Relaxed structures: CuGaTe2

The amount of Ge in CuGaTe2 was varied, by putting it in place of one Ga atom in cells of 32 and 16 atoms. In each cell the atoms and the lattice relaxed.

Ge substituting for Ga in CuGaTe2 (I-42d), 12.5% Ge, relaxed in r2SCAN (VASP):
{"group": "I-4", "cell": {"a": 8.558, "c": 24.093}, "sites": [["Cu", "4e", 0, 0, 0.2488], ["Cu", "4f", 0, 0.5, 0.5019], ["Cu", "8g", 0.2492, 0.7494, 0.3755], ["Ga", "2a", 0, 0, 0], ["Ga", "2b", 0, 0, 0.5], ["Ga", "2c", 0, 0.5, 0.25], ["Ga", "8g", 0.2461, 0.2509, 0.3757], ["Ge", "2d", 0, 0.5, 0.75], ["Te", "8g", 0.0043, 0.7455, 0.9368], ["Te", "8g", 0.0053, 0.2456, 0.1872], ["Te", "8g", 0.0054, 0.2339, 0.6856], ["Te", "8g", 0.007, 0.7421, 0.439]]}

Ge substituting for Ga in CuGaTe2 (I-42d), 12.5% Ge, relaxed in PBEsol (VASP):
{"group": "I-4", "cell": {"a": 8.499, "c": 23.956}, "sites": [["Cu", "4e", 0, 0, 0.2484], ["Cu", "4f", 0, 0.5, 0.5017], ["Cu", "8g", 0.2488, 0.7495, 0.3756], ["Ga", "2a", 0, 0, 0], ["Ga", "2b", 0, 0, 0.5], ["Ga", "2c", 0, 0.5, 0.25], ["Ga", "8g", 0.2467, 0.2508, 0.3757], ["Ge", "2d", 0, 0.5, 0.75], ["Te", "8g", 0.0063, 0.7438, 0.9368], ["Te", "8g", 0.007, 0.2327, 0.6858], ["Te", "8g", 0.007, 0.2443, 0.1871], ["Te", "8g", 0.0081, 0.7408, 0.4389]]}
